Relaxed structures: Mo2Se3Te

In a sheet of Mo2Se3Te, one Se atom in 18 (site 2 of 3) was replaced by S, As or I. All runs used one cell of 36 atoms, in which the atoms and the in-plane lattice relaxed.

A sheet of Mo2Se3Te, relaxed in r2SCAN:
36
Lattice="11.682 0 0 -5.841 10.1346 0 0 0 16.5858" pbc="T T F"
Te 4.745 1.689 6.535
Te 10.586 1.689 6.535
Te -1.096 5.067 6.535
Te 4.745 5.067 6.535
Te -1.096 8.446 6.535
Te 4.745 8.446 6.535
Se 1.821 0 6.769
Se 7.662 0 6.769
Se 1.821 3.378 6.769
Se 7.662 3.378 6.769
Se 1.821 6.756 6.769
Se 7.662 6.756 6.769
Mo 3.744 0 8.405
Mo 9.585 0 8.405
Mo 0.873 1.689 8.403
Mo 6.714 1.689 8.403
Mo 3.744 3.378 8.405
Mo 9.585 3.378 8.405
Mo 0.873 5.067 8.403
Mo 6.714 5.067 8.403
Mo -2.097 6.756 8.405
Mo 3.744 6.756 8.405
Mo 0.873 8.446 8.403
Mo 6.714 8.446 8.403
Se 4.747 1.689 10.01
Se 10.588 1.689 10.01
Se -1.094 5.067 10.01
Se 4.747 5.067 10.01
Se -1.094 8.446 10.01
Se 4.747 8.446 10.01
Se 1.816 0 10.055
Se 7.657 0 10.055
Se 1.816 3.378 10.055
Se 7.657 3.378 10.055
Se 1.816 6.756 10.055
Se 7.657 6.756 10.055

A sheet of Mo2Se3Te, relaxed in r2SCAN+D3(BJ)-ATM+SOC:
36
Lattice="11.6299 0 0 -5.815 10.0905 0 0 0 16.5858" pbc="T T F"
Te 4.724 1.682 6.532
Te 10.539 1.682 6.532
Te -1.091 5.045 6.532
Te 4.724 5.045 6.532
Te -1.091 8.409 6.532
Te 4.724 8.409 6.532
Se 1.813 0 6.766
Se 7.628 0 6.766
Se 1.813 3.364 6.766
Se 7.628 3.364 6.766
Se 1.813 6.727 6.766
Se 7.628 6.727 6.766
Mo 3.728 0 8.406
Mo 9.543 0 8.406
Mo 0.869 1.682 8.403
Mo 6.684 1.682 8.403
Mo 3.728 3.364 8.406
Mo 9.543 3.364 8.406
Mo 0.869 5.045 8.403
Mo 6.684 5.045 8.403
Mo -2.087 6.727 8.406
Mo 3.728 6.727 8.406
Mo 0.869 8.409 8.403
Mo 6.684 8.409 8.403
Se 4.726 1.682 10.013
Se 10.541 1.682 10.013
Se -1.089 5.045 10.013
Se 4.726 5.045 10.013
Se -1.089 8.409 10.013
Se 4.726 8.409 10.013
Se 1.808 0 10.058
Se 7.623 0 10.058
Se 1.808 3.364 10.058
Se 7.623 3.364 10.058
Se 1.808 6.727 10.058
Se 7.623 6.727 10.058

S substituting for Se (site 2 of 3) in a sheet of Mo2Se3Te, 1 in 18, relaxed in r2SCAN:
36
Lattice="11.6563 0 0 -5.8282 10.1159 0 0 0 16.5858" pbc="T T F"
Te 4.758 1.677 6.529
Te 10.542 1.675 6.53
Te -1.094 5.057 6.521
Te 4.734 5.059 6.521
Te -1.07 8.439 6.529
Te 4.714 8.441 6.53
Se 1.819 0 6.754
Se 1.817 3.371 6.756
Se 7.644 3.352 6.765
Se 7.645 6.745 6.756
Se 1.816 6.764 6.765
S 7.645 0 6.94
Mo 3.737 0 8.398
Mo 9.533 0 8.415
Mo 0.867 1.683 8.391
Mo 6.714 1.659 8.414
Mo 3.74 3.37 8.393
Mo 9.565 3.373 8.401
Mo 0.87 5.062 8.392
Mo 6.698 5.054 8.392
Mo -2.088 6.746 8.393
Mo 3.736 6.743 8.401
Mo 6.695 8.433 8.391
Mo 0.886 8.457 8.414
Se 1.808 0 10.046
Se 4.735 1.685 10.007
Se 10.564 1.687 10.007
Se 1.812 3.371 10.042
Se -1.09 5.062 10.003
Se 4.738 5.054 10.003
Se 7.64 6.745 10.042
Se -1.093 8.431 10.007
Se 4.736 8.429 10.007
Se 7.64 0 10.109
Se 7.641 3.373 10.052
Se 1.813 6.743 10.052

S substituting for Se (site 2 of 3) in a sheet of Mo2Se3Te, 1 in 18, relaxed in PBEsol:
36
Lattice="11.462 0 0 -5.731 9.9547 0 0 0 16.5858" pbc="T T F"
Te 10.366 1.649 6.522
Te 4.677 1.651 6.521
Te -1.077 4.976 6.513
Te 4.654 4.979 6.513
Te -1.054 8.304 6.521
Te 4.635 8.306 6.522
Se 1.789 0 6.742
Se 1.787 3.317 6.743
Se 7.518 6.637 6.743
Se 7.517 3.3 6.752
Se 1.786 6.654 6.752
S 7.518 0 6.928
Mo 3.676 0 8.402
Mo 9.379 0 8.416
Mo 6.6 1.634 8.411
Mo 0.852 1.657 8.389
Mo 3.679 3.316 8.396
Mo 9.407 3.319 8.404
Mo 0.855 4.98 8.391
Mo 6.586 4.974 8.391
Mo -2.052 6.638 8.396
Mo 3.676 6.635 8.404
Mo 0.869 8.32 8.411
Mo 6.583 8.298 8.389
Se 4.656 1.658 10.02
Se 10.389 1.661 10.02
Se 1.781 3.317 10.05
Se -1.071 4.982 10.016
Se 4.66 4.973 10.016
Se 7.512 6.638 10.05
Se -1.075 8.296 10.02
Se 4.658 8.294 10.02
Se 1.777 0 10.053
Se 7.512 0 10.111
Se 7.513 3.32 10.06
Se 1.782 6.635 10.06

As substituting for Se (site 2 of 3) in a sheet of Mo2Se3Te, 1 in 18, relaxed in r2SCAN:
36
Lattice="11.6688 0 0 -5.8344 10.1299 0 0 0 16.5858" pbc="T T F"
Te 4.765 1.676 6.537
Te 10.552 1.677 6.538
Te -1.092 5.068 6.536
Te 4.742 5.062 6.536
Te -1.069 8.454 6.537
Te 4.718 8.453 6.538
As 7.65 0 6.711
Se 1.813 0 6.762
Se 1.818 3.376 6.76
Se 7.652 3.361 6.768
Se 1.818 6.769 6.768
Se 7.653 6.754 6.76
Mo 3.733 0 8.401
Mo 9.548 0 8.417
Mo 0.872 1.691 8.4
Mo 6.722 1.673 8.418
Mo 3.738 3.37 8.401
Mo 9.572 3.38 8.404
Mo 0.879 5.067 8.403
Mo 6.713 5.063 8.403
Mo 3.737 6.75 8.404
Mo -2.096 6.76 8.401
Mo 6.706 8.439 8.4
Mo 0.887 8.457 8.418
Se 4.736 1.684 10.013
Se 10.576 1.695 10.013
Se -1.09 5.07 10.007
Se 4.744 5.06 10.007
Se -1.098 8.446 10.013
Se 4.741 8.435 10.013
Se 1.808 0 10.054
Se 7.649 0 10.08
Se 1.814 3.376 10.056
Se 7.654 3.381 10.065
Se 1.82 6.749 10.065
Se 7.648 6.754 10.056

As substituting for Se (site 2 of 3) in a sheet of Mo2Se3Te, 1 in 18, relaxed in PBEsol:
36
Lattice="11.4673 0 0 -5.7336 9.9608 0 0 0 16.5858" pbc="T T F"
Te 4.683 1.649 6.525
Te 10.369 1.647 6.527
Te -1.077 4.981 6.527
Te 4.657 4.98 6.527
Te -1.051 8.312 6.525
Te 4.635 8.314 6.527
As 7.52 0 6.68
Se 1.788 3.322 6.747
Se 7.521 6.638 6.747
Se 1.788 0 6.753
Se 7.519 3.299 6.758
Se 1.785 6.662 6.758
Mo 3.682 0 8.408
Mo 9.384 0 8.421
Mo 6.6 1.638 8.419
Mo 0.855 1.663 8.398
Mo 3.678 3.312 8.403
Mo 9.407 3.317 8.408
Mo 0.86 4.985 8.402
Mo 6.594 4.976 8.402
Mo -2.056 6.649 8.403
Mo 3.674 6.644 8.408
Mo 0.866 8.323 8.419
Mo 6.589 8.297 8.398
Se 4.655 1.659 10.032
Se 10.396 1.662 10.028
Se -1.074 4.982 10.02
Se 4.66 4.979 10.02
Se -1.078 8.301 10.032
Se 4.663 8.299 10.028
Se 1.78 0 10.059
Se 7.517 0 10.091
Se 1.783 3.322 10.062
Se 7.517 3.322 10.071
Se 1.784 6.639 10.071
Se 7.517 6.639 10.062

I substituting for Se (site 2 of 3) in a sheet of Mo2Se3Te, 1 in 18, relaxed in r2SCAN:
36
Lattice="11.7769 0 0 -5.8885 10.2065 0 0 0 16.5858" pbc="T T F"
I 7.72 0 6.496
Te 4.724 1.727 6.557
Te 10.729 1.729 6.552
Te -1.106 5.096 6.571
Te 4.783 5.11 6.571
Te -1.165 8.479 6.557
Te 4.841 8.478 6.552
Se 1.84 0 6.793
Se 1.835 3.404 6.804
Se 7.728 3.456 6.77
Se 1.84 6.75 6.77
Se 7.724 6.802 6.804
Mo 3.762 0 8.419
Mo 9.723 0 8.382
Mo 0.9 1.689 8.427
Mo 6.747 1.782 8.382
Mo 3.768 3.414 8.429
Mo 9.645 3.392 8.412
Mo 0.885 5.104 8.424
Mo 6.773 5.102 8.424
Mo -2.121 6.792 8.429
Mo 3.757 6.814 8.412
Mo 0.859 8.424 8.382
Mo 6.789 8.517 8.427
Se 7.712 0 9.94
Se 4.794 1.706 10.003
Se 10.676 1.689 10.002
Se -1.108 5.085 10.012
Se 4.781 5.121 10.012
Se -1.095 8.501 10.003
Se 4.787 8.517 10.002
Se 1.842 0 10.077
Se 1.83 3.403 10.073
Se 7.71 3.402 10.062
Se 1.822 6.805 10.062
Se 7.719 6.804 10.073

I substituting for Se (site 2 of 3) in a sheet of Mo2Se3Te, 1 in 18, relaxed in PBEsol:
36
Lattice="11.5125 0 0 -5.7563 9.9863 0 0 0 16.5858" pbc="T T F"
I 7.557 0 6.443
Te 4.628 1.689 6.528
Te 10.477 1.687 6.525
Te -1.128 8.298 6.528
Te 4.721 8.3 6.525
Te -1.085 4.989 6.552
Te 4.671 4.997 6.552
Se 7.552 3.367 6.741
Se 1.796 6.619 6.741
Se 1.801 0 6.784
Se 1.795 3.335 6.777
Se 7.551 6.652 6.777
Mo 3.708 0 8.423
Mo 9.503 0 8.391
Mo 0.863 1.667 8.428
Mo 6.593 1.722 8.388
Mo 3.686 3.329 8.432
Mo 9.429 3.305 8.417
Mo 0.868 5 8.423
Mo 6.624 4.986 8.423
Mo -2.07 6.657 8.432
Mo 3.673 6.682 8.417
Mo 0.837 8.265 8.388
Mo 6.619 8.319 8.428
Se 7.544 0 9.978
Se 10.433 1.649 10.036
Se 4.691 1.669 10.036
Se -1.084 4.977 10.031
Se 4.673 5.009 10.031
Se -1.065 8.318 10.036
Se 4.677 8.337 10.036
Se 1.801 0 10.082
Se 1.788 3.333 10.089
Se 7.535 3.319 10.081
Se 1.779 6.667 10.081
Se 7.544 6.654 10.089

I substituting for Se (site 2 of 3) in a sheet of Mo2Se3Te, 1 in 18, relaxed in r2SCAN+D3(BJ)-ATM+SOC:
36
Lattice="11.715 0 0 -5.8575 10.1562 0 0 0 16.5858" pbc="T T F"
I 7.68 0 6.481
Te 10.672 1.719 6.546
Te 4.815 8.437 6.546
Te 4.7 1.719 6.552
Te -1.101 5.071 6.566
Te 4.757 5.085 6.566
Te -1.158 8.438 6.552
Se 1.83 0 6.789
Se 1.825 3.388 6.8
Se 7.688 3.437 6.763
Se 1.831 6.719 6.763
Se 7.683 6.768 6.8
Mo 3.744 0 8.419
Mo 9.673 0 8.383
Mo 0.892 1.681 8.428
Mo 6.712 1.775 8.384
Mo 3.75 3.396 8.43
Mo 9.595 3.373 8.412
Mo 0.88 5.083 8.424
Mo 6.738 5.074 8.424
Mo -2.107 6.76 8.43
Mo 3.738 6.783 8.412
Mo 0.854 8.382 8.384
Mo 6.75 8.476 8.428
Se 7.671 0 9.945
Se 4.768 1.696 10.01
Se 10.619 1.681 10.009
Se -1.102 5.06 10.016
Se 4.755 5.096 10.016
Se -1.089 8.46 10.01
Se 4.761 8.476 10.009
Se 1.831 0 10.082
Se 1.82 3.387 10.076
Se 7.671 3.384 10.067
Se 1.813 6.772 10.067
Se 7.678 6.77 10.076
